Relaxed structures: PbCr2GeO6

In PbCr2GeO6, every Ge atom was replaced by Si or Sn. Each began in the structure of PbCr2GeO6, and the atoms and the lattice relaxed within its symmetry.

PbCr2SiO6 (P4mm), held on the lattice of PbCr2GeO6, spin-polarized, relaxed in rev-vdW-DF2 (VASP):
{"group": "P4mm", "cell": {"a": 3.701, "c": 9.123}, "sites": [["Cr", "1b", 0.5, 0.5, 0.2816], ["Cr", "1b", 0.5, 0.5, 0.8141], ["O", "1b", 0.5, 0.5, 0.4701], ["O", "1b", 0.5, 0.5, 0.9951], ["O", "2c", 0, 0.5, 0.2201], ["O", "2c", 0, 0.5, 0.7512], ["Pb", "1a", 0, 0, 0.5777], ["Si", "1a", 0, 0, 0.109]]}
